Trigonal Pt4SSe6Te from first principles

The starting structure is that of PtSe2 (P-3m1), with 1/8 of the Se replaced by S and 1/8 of the Se replaced by Te in one ordered arrangement.

Method
r2SCAN+D3(BJ): meta-GGA DFT, gave the structure
HSE06+D3(BJ): hybrid DFT, relaxed for itself
rVV10: plane-wave DFT, relaxed for itself

Computing times, on virtual CPUs of a shared Intel Xeon server
Method | k-points | One run
r2SCAN+D3(BJ) | 10×10×2 | 2.3 min on 2 CPUs
rVV10 | 10×10×2 | 3.1 min on 1 CPU
r2SCAN+SOC | 10×10×2 | 6.3 min on 2 CPUs
HSE06+D3(BJ) | 10×10×2 | 3.2 min on 12 CPUs
One run is the wall time to compute the 12-atom cell from scratch, at fixed geometry with those k-points, plus any analysis of its bands, orbitals and charges, which differs between methods.

The formation energy's elemental references include the S8 molecule. HSE06+D3(BJ): In tests on layered crystals, this functional made a layer's own lattice about 1% too small, and put the layers about 3% too close. HSE06+D3(BJ) tends to make a metal's bands too wide and its moments too large, so a GGA is often nearer to measurement. The density of states is a broadened average over interpolated bands, and can be 20% or more from the value at the Fermi level itself.

Structure
Trigonal, P3m1 (No. 156), with a = 3.747 Å, c = 20.851 Å
S 1b (1/3, 2/3, 0.0577)
Se 1c (2/3, 1/3, 0.1699), 1c (2/3, 1/3, 0.4457), 1c (2/3, 1/3, 0.6941), 1b (1/3, 2/3, 0.5694), 1c (2/3, 1/3, 0.9419), 1b (1/3, 2/3, 0.8176)
Te 1b (1/3, 2/3, 0.3043)
Pt 1a (0, 0, 0.0026), 1a (0, 0, 0.2335), 1a (0, 0, 0.5076), 1a (0, 0, 0.7558)

Properties
Method | Formation energy (eV/atom) | Volume per atom (Å³) | Bulk modulus (GPa) | Density of states within 0.4 eV of E_F (states/eV per atom)
r2SCAN+D3(BJ) | −0.427 | 21.12 | 47 | 0.25
HSE06+D3(BJ) | −0.459 | 19.20 | n/a | 0.20
rVV10 | −0.347 | 21.97 | 54 | 0.32

It has no band gap in r2SCAN+D3(BJ), and the states at the Fermi level are mainly Se p and Pt d. It has none in HSE06+D3(BJ) either. The tight-binding model GFN1-xTB has no result, as its cell changes shape by over a third as it relaxes.

Stability
At 0 K, rVV10 finds no imaginary vibration at the zone centre.